Relaxed structures: SnSe

In SnSe, one Sn atom in 16 was replaced by Al, Ga or Sb. All runs used one cell of 32 atoms, in which the atoms and the lattice relaxed.

Al substituting for Sn in SnSe (Fm-3m), 1 in 16, relaxed in PBEsol (Quantum ESPRESSO):
{"group": "Fmm2", "cell": {"a": 11.828, "b": 16.692, "c": 16.806}, "sites": [["Al", "4a", 0, 0, 0.995], ["Se", "8b", 0.25, 0.25, 0.2386], ["Se", "8b", 0.25, 0.25, 0.4869], ["Se", "8c", 0, 0.114, 0.102], ["Se", "8c", 0, 0.1179, 0.8703], ["Se", "8c", 0, 0.1236, 0.6119], ["Se", "8c", 0, 0.1264, 0.3622], ["Se", "8d", 0.2297, 0, 0.9882], ["Se", "8d", 0.25, 0, 0.2368], ["Sn", "4a", 0, 0, 0.2378], ["Sn", "4a", 0, 0, 0.4919], ["Sn", "4a", 0, 0, 0.7395], ["Sn", "8c", 0, 0.2466, 0.7453], ["Sn", "8c", 0, 0.249, 0.9892], ["Sn", "16e", 0.2487, 0.1242, 0.1137], ["Sn", "16e", 0.2493, 0.125, 0.8647]]}

Ga substituting for Sn in SnSe (Fm-3m), 1 in 16, relaxed in PBEsol (Quantum ESPRESSO):
{"group": "Im-3m", "cell": {"a": 11.842}, "sites": [["Ga", "2a", 0, 0, 0], ["Se", "8c", 0.25, 0.25, 0.25], ["Se", "12d", 0, 0.25, 0.5], ["Se", "12e", 0, 0, 0.2484], ["Sn", "6b", 0, 0, 0.5], ["Sn", "24h", 0, 0.2486, 0.2486]]}

Sb substituting for Sn in SnSe (Fm-3m), 1 in 16, relaxed in PBEsol (Quantum ESPRESSO):
{"group": "R3m", "cell": {"a": 16.796, "c": 10.304}, "sites": [["Sb", "3a", 0, 0, 0.9979], ["Se", "3a", 0, 0, 0.5018], ["Se", "9b", 0, 0.5, 0.5019], ["Se", "9b", 0.0826, 0.1652, 0.1644], ["Se", "9b", 0.1646, 0.0823, 0.8347], ["Se", "18c", 0.0834, 0.4167, 0.1659], ["Sn", "9b", 0.0833, 0.1666, 0.6648], ["Sn", "9b", 0.1667, 0.3333, 0.3316], ["Sn", "9b", 0.1675, 0.0838, 0.3332], ["Sn", "18c", 0.0005, 0.2508, 0.9992]]}
